Relaxed structures: Cd4Hg3S6Se

One point defect at a time was put into Cd4Hg3S6Se: S vacancy (site 1 of 6); S vacancy (site 6 of 6). The perfect cell has 42 atoms. Its lattice was held, and the atoms relaxed.

Cd4Hg3S6Se (R3m), relaxed in r2SCAN+D3(BJ):
{"group": "R3m", "cell": {"a": 4.176, "c": 71.555}, "sites": [["Cd", "3a", 0, 0, 0.1443], ["Cd", "3a", 0, 0, 0.2851], ["Cd", "3a", 0, 0, 0.5718], ["Cd", "3a", 0, 0, 0.9986], ["Hg", "3a", 0, 0, 0.4303], ["Hg", "3a", 0, 0, 0.7119], ["Hg", "3a", 0, 0, 0.8578], ["S", "3a", 0, 0, 0.1089], ["S", "3a", 0, 0, 0.2497], ["S", "3a", 0, 0, 0.5364], ["S", "3a", 0, 0, 0.6765], ["S", "3a", 0, 0, 0.8221], ["S", "3a", 0, 0, 0.9631], ["Se", "3a", 0, 0, 0.3933]]}

A neutral S vacancy (site 1 of 6) in Cd4Hg3S6Se (R3m), 42-atom cell, relaxed in r2SCAN:
41
Lattice="0 -7.2705 0 -6.2964 3.6352 0 2.0988 -1.2117 -23.9765" pbc="T T T"
S -2.243 -3.429 -23.449
S -0.251 0.021 -23.449
S 2.015 -3.587 -23.331
Hg -2.214 -3.419 -20.89
Hg -0.244 -0.009 -20.89
Hg -4.214 0.009 -20.754
Se -2.19 -5.899 -19.76
Se -4.382 -2.424 -19.76
Se -0.072 -2.382 -19.74
Hg -2.128 -6.029 -17.089
Hg -4.238 -2.413 -17.089
Hg -0.047 -2.396 -17.058
S -0.033 -4.823 -16.161
S -2.151 -1.182 -16.178
S -4.235 2.44 -16.161
Cd 0.01 -4.843 -13.6
Cd -2.103 -1.21 -13.616
Cd -4.196 2.413 -13.6
S -2.097 -3.636 -12.762
S 0.001 -0.001 -12.762
S -4.186 -0.007 -12.732
Hg 0.048 -7.278 -10.194
Hg -2.068 -3.673 -10.194
Hg -4.107 -0.052 -10.148
S 0.058 -2.457 -9.334
S -2.033 -6.074 -9.234
S -4.152 -2.473 -9.234
Cd 0.14 -2.504 -6.809
Cd -1.969 -6.041 -6.659
Cd -4.148 -2.544 -6.659
S -2.004 -1.266 -5.994
S 0.142 -4.854 -5.777
S -4.121 2.304 -5.777
Cd -1.624 -1.486 -3.545
Cd -5.925 -0.956 -3.177
Cd -4.234 1.974 -3.177
S 0.125 -7.218 -2.633
S -2.082 -3.769 -2.633
Cd -4.422 0.13 -0.716
Cd -2.231 -3.54 -0.074
Cd -0.148 0.067 -0.074

A neutral S vacancy (site 1 of 6) in Cd4Hg3S6Se (R3m), 42-atom cell, relaxed in PBEsol:
41
Lattice="0 -7.2064 0 -6.2409 3.6032 0 2.0803 -1.2011 -23.7658" pbc="T T T"
S -2.227 -3.396 -23.244
S -0.252 0.023 -23.244
S 1.993 -3.553 -23.129
Hg -2.186 -3.405 -20.706
Hg -0.225 -0.008 -20.706
Hg -4.171 0.006 -20.582
Se -2.164 -5.852 -19.585
Se -4.335 -2.406 -19.585
Se -0.062 -2.367 -19.568
Hg -2.111 -5.975 -16.93
Hg -4.203 -2.391 -16.93
Hg -0.046 -2.376 -16.908
S -0.034 -4.779 -16.02
S -2.13 -1.172 -16.04
S -4.199 2.419 -16.02
Cd 0.008 -4.8 -13.48
Cd -2.085 -1.198 -13.497
Cd -4.161 2.393 -13.48
S -2.08 -3.602 -12.646
S -4.151 -0.006 -12.618
S -0.001 -0.001 -12.646
Hg 0.041 -7.212 -10.098
Hg -2.055 -3.635 -10.098
Hg -4.079 -0.047 -10.056
S 0.053 -2.433 -9.251
S -2.02 -6.017 -9.154
S -4.12 -2.448 -9.154
Cd 0.139 -2.482 -6.745
Cd -1.951 -5.987 -6.601
Cd -4.112 -2.523 -6.601
S -1.987 -1.255 -5.948
S 0.142 -4.812 -5.723
S -4.083 2.283 -5.723
Cd -1.599 -1.479 -3.519
Cd -5.871 -0.938 -3.147
Cd -4.204 1.95 -3.147
S 0.132 -7.15 -2.615
S -2.064 -3.745 -2.615
Cd -4.387 0.131 -0.702
Cd -2.216 -3.507 -0.084
Cd -0.151 0.069 -0.084

A neutral S vacancy (site 1 of 6) in Cd4Hg3S6Se (R3m), 42-atom cell, relaxed in r2SCAN+D3(BJ):
41
Lattice="0 -7.2325 0 -6.2636 3.6163 0 2.0879 -1.2054 -23.8517" pbc="T T T"
S -2.221 -3.41 -23.337
S -0.245 0.012 -23.337
S 2.023 -3.579 -23.216
Hg -2.199 -3.388 -20.793
Hg -0.253 -0.018 -20.793
Hg -4.181 0.003 -20.65
Se -2.175 -5.859 -19.662
Se -4.364 -2.419 -19.662
Se -0.063 -2.374 -19.636
Hg -2.111 -5.999 -17.006
Hg -4.211 -2.405 -17.006
Hg -0.043 -2.386 -16.967
S -0.029 -4.8 -16.076
S -2.138 -1.176 -16.096
S -4.209 2.425 -16.076
Cd 0.011 -4.816 -13.528
Cd -2.095 -1.201 -13.546
Cd -4.175 2.399 -13.528
S -2.088 -3.615 -12.695
S -4.166 -0.006 -12.658
S -0.001 -0.001 -12.695
Hg 0.042 -7.237 -10.141
Hg -2.063 -3.65 -10.141
Hg -4.088 -0.051 -10.084
S 0.052 -2.441 -9.282
S -2.025 -6.037 -9.178
S -4.136 -2.46 -9.178
Cd 0.125 -2.483 -6.767
Cd -1.965 -6.002 -6.616
Cd -4.135 -2.53 -6.616
S -2.007 -1.252 -5.954
S 0.135 -4.821 -5.739
S -4.109 2.294 -5.739
Cd -1.648 -1.459 -3.506
Cd -5.878 -0.943 -3.156
Cd -4.21 1.945 -3.156
S 0.129 -7.177 -2.626
S -2.071 -3.755 -2.626
Cd -4.382 0.119 -0.734
Cd -2.208 -3.526 -0.077
Cd -0.138 0.059 -0.077

A neutral S vacancy (site 6 of 6) in Cd4Hg3S6Se (R3m), 42-atom cell, spin-polarized, relaxed in r2SCAN:
41
Lattice="0 -7.2705 0 -6.2964 3.6352 0 2.0988 -1.2117 -23.9765" pbc="T T T"
Cd -0.134 -4.926 -23.934
Cd -4.196 -4.691 -23.934
Cd -1.951 -1.297 -23.942
S -2.097 -3.636 -23.054
S 0.002 -0.001 -23.054
Hg -4.2 0.001 -22.078
Hg -2.1 -3.633 -20.141
Hg -0.002 0 -20.141
Se 0.266 -2.577 -19.836
Se -4.2 -2.113 -19.841
Se -2.369 1.058 -19.841
Hg 0.089 -2.475 -17.166
Hg -4.2 -2.316 -17.171
Hg -2.193 1.16 -17.171
S -0.06 -4.88 -16.238
S -4.199 -4.778 -16.238
S -2.044 -1.244 -16.237
Cd -0.011 -4.853 -13.691
Cd -4.198 -4.834 -13.691
Cd -2.09 -1.217 -13.69
S -4.199 0.001 -12.851
S -2.099 -3.634 -12.815
S -0.001 0 -12.815
Hg -2.095 -3.633 -10.257
Hg -4.201 0.002 -10.293
Hg 0 -0.004 -10.257
S -4.197 -2.417 -9.348
S 0.006 -2.427 -9.333
S -2.104 1.208 -9.348
Cd -4.197 -2.421 -6.806
Cd 0.003 -2.425 -6.785
Cd -2.101 1.21 -6.806
S -0.001 -4.854 -5.921
S -4.192 -4.842 -5.921
S -2.101 -1.21 -5.922
Cd 0 -4.877 -3.376
Cd -4.171 -4.832 -3.376
Cd -2.121 -1.199 -3.378
S -2.067 -3.618 -2.495
S -4.226 0.017 -2.499
S 0.001 -0.036 -2.495

A neutral S vacancy (site 6 of 6) in Cd4Hg3S6Se (R3m), 42-atom cell, spin-polarized, relaxed in PBEsol:
41
Lattice="0 -7.2064 0 -6.2409 3.6032 0 2.0803 -1.2011 -23.7658" pbc="T T T"
Cd -0.094 -4.858 -23.71
Cd -4.161 -4.696 -23.71
Cd -1.981 -1.258 -23.715
S -2.081 -3.603 -22.842
S 0 0 -22.842
Hg -4.162 0.001 -21.857
Hg -2.083 -3.599 -20.051
Hg -0.004 0 -20.051
Se 0.285 -2.567 -19.677
Se -4.164 -2.07 -19.678
Se -2.369 1.038 -19.678
Hg 0.069 -2.442 -17.003
Hg -4.161 -2.322 -17.004
Hg -2.15 1.161 -17.004
S -0.051 -4.833 -16.111
S -4.161 -4.745 -16.111
S -2.031 -1.23 -16.111
Cd -4.16 -4.792 -13.566
Cd -0.01 -4.811 -13.566
Cd -2.07 -1.207 -13.567
S -2.079 -3.603 -12.706
S -4.161 0 -12.741
S 0 -0.001 -12.706
Hg -2.076 -3.602 -10.153
Hg -4.163 0.001 -10.188
Hg 0.001 -0.004 -10.153
S -4.16 -2.397 -9.269
S 0.006 -2.406 -9.254
S -2.085 1.198 -9.269
Cd -4.16 -2.4 -6.742
Cd 0.003 -2.404 -6.721
Cd -2.082 1.2 -6.742
S -4.154 -4.8 -5.863
S -0.001 -4.812 -5.863
S -2.083 -1.199 -5.864
Cd -4.136 -4.79 -3.338
Cd 0 -4.833 -3.338
Cd -2.102 -1.188 -3.339
S -2.049 -3.586 -2.461
S -4.19 0.017 -2.465
S 0 -0.036 -2.461

A neutral S vacancy (site 6 of 6) in Cd4Hg3S6Se (R3m), 42-atom cell, spin-polarized, relaxed in r2SCAN+D3(BJ):
41
Lattice="0 -7.2325 0 -6.2636 3.6163 0 2.0879 -1.2054 -23.8517" pbc="T T T"
Cd -0.07 -4.863 -23.772
Cd -4.175 -4.74 -23.772
Cd -2.009 -1.251 -23.777
S -2.088 -3.617 -22.941
S 0.001 0 -22.941
Hg -4.177 0.001 -21.924
Hg -2.091 -3.615 -20.097
Hg -0.003 0.002 -20.097
Se 0.271 -2.568 -19.762
Se -4.179 -2.092 -19.763
Se -2.366 1.049 -19.763
Hg 0.094 -2.465 -17.098
Hg -4.176 -2.302 -17.099
Hg -2.183 1.151 -17.099
S -0.063 -4.857 -16.172
S -4.176 -4.749 -16.172
S -2.027 -1.241 -16.172
Cd -4.175 -4.807 -13.631
Cd -0.012 -4.829 -13.631
Cd -2.077 -1.212 -13.631
S -2.087 -3.616 -12.754
S -4.177 0.001 -12.796
S 0 -0.001 -12.754
Hg -2.082 -3.614 -10.2
Hg -4.18 0.002 -10.245
Hg 0.001 -0.006 -10.2
S -4.175 -2.403 -9.297
S 0.007 -2.415 -9.278
S -2.094 1.201 -9.297
Cd -4.175 -2.408 -6.761
Cd -2.09 1.204 -6.761
Cd 0.004 -2.413 -6.734
S -4.169 -4.816 -5.876
S -0.002 -4.831 -5.876
S -2.092 -1.203 -5.877
Cd 0 -4.856 -3.336
Cd -4.146 -4.805 -3.336
Cd -2.114 -1.19 -3.337
S -2.052 -3.596 -2.458
S -4.21 0.02 -2.462
S 0.001 -0.041 -2.458
